Relaxed structures: Cr2WMoN4

Biaxial strain was applied to Cr2WMoN4 in the (100) plane. Positive strain is tensile. Indices refer to the conventional cell of the ordered crystal (Cm). The atoms and the rest of the lattice relaxed, so that the only stress is the imposed one.

Cr2WMoN4 (Cm), unstable to distortion according to a learned potential, relaxed in LAK (VASP) (doubtful: this method may have relaxed the cell to another structure than the given one):
{"group": "Cm", "cell": {"a": 11.889, "b": 2.815, "c": 4.931, "beta": 113.07}, "sites": [["Cr", "2a", 0.0034, 0, 0.0329], ["Cr", "2a", 0.2424, 0, 0.2105], ["Mo", "2a", 0.2542, 0.5, 0.7653], ["N", "2a", 0.1171, 0, 0.7872], ["N", "2a", 0.1298, 0.5, 0.2907], ["N", "2a", 0.3701, 0.5, 0.2105], ["N", "2a", 0.3853, 0, 0.7219], ["W", "2a", 0.4976, 0, 0.481]]}

Cr2WMoN4 (Cm), -2.4% biaxial strain in the (100) plane, relaxed in PBE (VASP):
{"group": "Cm", "cell": {"a": 12.036, "b": 2.73, "c": 4.726, "beta": 113.12}, "sites": [["Cr", "2a", 0.0027, 0, 0.0064], ["Cr", "2a", 0.2466, 0, 0.25], ["Mo", "2a", 0.2526, 0.5, 0.7486], ["N", "2a", 0.1244, 0, 0.7997], ["N", "2a", 0.125, 0.5, 0.2825], ["N", "2a", 0.37, 0.5, 0.2052], ["N", "2a", 0.3805, 0, 0.7135], ["W", "2a", 0.4982, 0, 0.4941]]}

Cr2WMoN4 (Cm), -1.2% biaxial strain in the (100) plane, relaxed in PBE (VASP):
{"group": "Cm", "cell": {"a": 11.986, "b": 2.763, "c": 4.784, "beta": 113.5}, "sites": [["Cr", "2a", 0.0031, 0, 0.9982], ["Cr", "2a", 0.2462, 0, 0.2409], ["Mo", "2a", 0.2529, 0.5, 0.7581], ["N", "2a", 0.1243, 0, 0.4495], ["N", "2a", 0.1249, 0.5, 0.967], ["N", "2a", 0.3699, 0.5, 0.535], ["N", "2a", 0.3807, 0, 0.0485], ["W", "2a", 0.4981, 0, 0.5029]]}

Cr2WMoN4 (Cm), +1.2% biaxial strain in the (100) plane, relaxed in PBE (VASP) (doubtful: the cells may differ in a second way, such as a distortion that only some of them made, so their differences needn't come from the stated change):
{"group": "Cm", "cell": {"a": 11.815, "b": 2.83, "c": 4.9, "beta": 113.25}, "sites": [["Cr", "2a", 0.003, 0, 0.0266], ["Cr", "2a", 0.2422, 0, 0.2142], ["Mo", "2a", 0.2535, 0.5, 0.7607], ["N", "2a", 0.1202, 0, 0.7923], ["N", "2a", 0.129, 0.5, 0.2866], ["N", "2a", 0.3707, 0.5, 0.2096], ["N", "2a", 0.3844, 0, 0.7235], ["W", "2a", 0.4971, 0, 0.4865]]}

Cr2WMoN4 (Cm), +2.4% biaxial strain in the (100) plane, relaxed in PBE (VASP):
{"group": "Cm", "cell": {"a": 11.835, "b": 2.864, "c": 4.958, "beta": 114.6}, "sites": [["Cr", "2a", 0.0044, 0, 0.9879], ["Cr", "2a", 0.2454, 0, 0.226], ["Mo", "2a", 0.2538, 0.5, 0.7686], ["N", "2a", 0.1233, 0, 0.451], ["N", "2a", 0.1246, 0.5, 0.9672], ["N", "2a", 0.3686, 0.5, 0.5349], ["N", "2a", 0.3822, 0, 0.0537], ["W", "2a", 0.4977, 0, 0.5106]]}

Cr2WMoN4 (Cm), +2.4% biaxial strain in the (100) plane, relaxed in LAK (VASP) (doubtful: the cells may differ in a second way, such as a distortion that only some of them made, so their differences needn't come from the stated change):
{"group": "Cm", "cell": {"a": 11.887, "b": 2.886, "c": 5.03, "beta": 114.83}, "sites": [["Cr", "2a", 0.2534, 0.5, 0.7819], ["Cr", "2a", 0.4969, 0.5, 0.0257], ["Mo", "2a", 0.2455, 0, 0.2219], ["N", "2a", 0.1144, 0.5, 0.9415], ["N", "2a", 0.133, 0, 0.4692], ["N", "2a", 0.3752, 0, 0.0345], ["N", "2a", 0.3794, 0.5, 0.5466], ["W", "2a", 0.0022, 0.5, 0.4787]]}

Cr2WMoN4 (Cm), +2.4% biaxial strain in the (100) plane, other dimensions held, relaxed in PBE (VASP):
{"group": "Cm", "cell": {"a": 11.98, "b": 2.864, "c": 4.958, "beta": 114.34}, "sites": [["Cr", "2a", 0.0046, 0, 0.9896], ["Cr", "2a", 0.2458, 0, 0.2263], ["Mo", "2a", 0.2538, 0.5, 0.7679], ["N", "2a", 0.1228, 0, 0.4516], ["N", "2a", 0.1245, 0.5, 0.9659], ["N", "2a", 0.3691, 0.5, 0.5357], ["N", "2a", 0.3814, 0, 0.0532], ["W", "2a", 0.4978, 0, 0.5097]]}
